Relaxed structures: Ta2NbVO10

In Ta2NbVO10, every V atom was replaced by P, Sb or Bi. Each began in the structure of Ta2NbVO10, and the atoms and the lattice relaxed within its symmetry.

Ta2NbPO10 (Pm), unstable to distortion according to a learned potential, relaxed in PBE (VASP):
{"group": "Pm", "cell": {"a": 4.026, "b": 3.789, "c": 12.236, "beta": 90.53}, "sites": [["Nb", "1a", 0.9152, 0, 0.1663], ["O", "1a", 0.0378, 0, 0.3298], ["O", "1a", 0.4773, 0, 0.1555], ["O", "1a", 0.4833, 0, 0.8515], ["O", "1a", 0.9874, 0, 0.0093], ["O", "1a", 0.9925, 0, 0.6721], ["O", "1b", 0.501, 0.5, 0.6292], ["O", "1b", 0.5024, 0.5, 0.3489], ["O", "1b", 0.9884, 0.5, 0.2213], ["O", "1b", 0.9935, 0.5, 0.8083], ["O", "1b", 0.9953, 0.5, 0.4721], ["P", "1b", 0.1394, 0.5, 0.353], ["Ta", "1a", 0.9392, 0, 0.8541], ["Ta", "1b", 0.0475, 0.5, 0.6286]]}

Ta2NbBiO10 (Pm), unstable to distortion according to a learned potential, relaxed in PBE (VASP):
{"group": "Pm", "cell": {"a": 3.96, "b": 3.91, "c": 13.458, "beta": 90.07}, "sites": [["Bi", "1b", 0.0162, 0.5, 0.6473], ["Nb", "1a", 0.9494, 0, 0.8675], ["O", "1a", 0.0068, 0, 0.3111], ["O", "1a", 0.0096, 0, 0.7031], ["O", "1a", 0.4923, 0, 0.149], ["O", "1a", 0.4944, 0, 0.8615], ["O", "1a", 0.9963, 0, 0.0067], ["O", "1b", 0.0129, 0.5, 0.489], ["O", "1b", 0.5136, 0.5, 0.3427], ["O", "1b", 0.5152, 0.5, 0.6092], ["O", "1b", 0.9944, 0.5, 0.8271], ["O", "1b", 0.998, 0.5, 0.1837], ["Ta", "1a", 0.9604, 0, 0.1511], ["Ta", "1b", 0.0406, 0.5, 0.3511]]}

Ta2NbBiO10 (Pm), held on the lattice of Ta2NbVO10, relaxed in PBE (VASP):
{"group": "Pm", "cell": {"a": 3.957, "b": 3.805, "c": 12.79, "beta": 90.04}, "sites": [["Bi", "1b", 0.057, 0.5, 0.6486], ["Nb", "1a", 0.9069, 0, 0.8639], ["O", "1a", 0.0193, 0, 0.3145], ["O", "1a", 0.4564, 0, 0.8584], ["O", "1a", 0.4671, 0, 0.1493], ["O", "1a", 0.9836, 0, 0.0055], ["O", "1a", 0.9986, 0, 0.6992], ["O", "1b", 0.0328, 0.5, 0.492], ["O", "1b", 0.5474, 0.5, 0.3428], ["O", "1b", 0.5493, 0.5, 0.6165], ["O", "1b", 0.9716, 0.5, 0.8246], ["O", "1b", 0.997, 0.5, 0.1823], ["Ta", "1a", 0.9261, 0, 0.1526], ["Ta", "1b", 0.0869, 0.5, 0.3499]]}
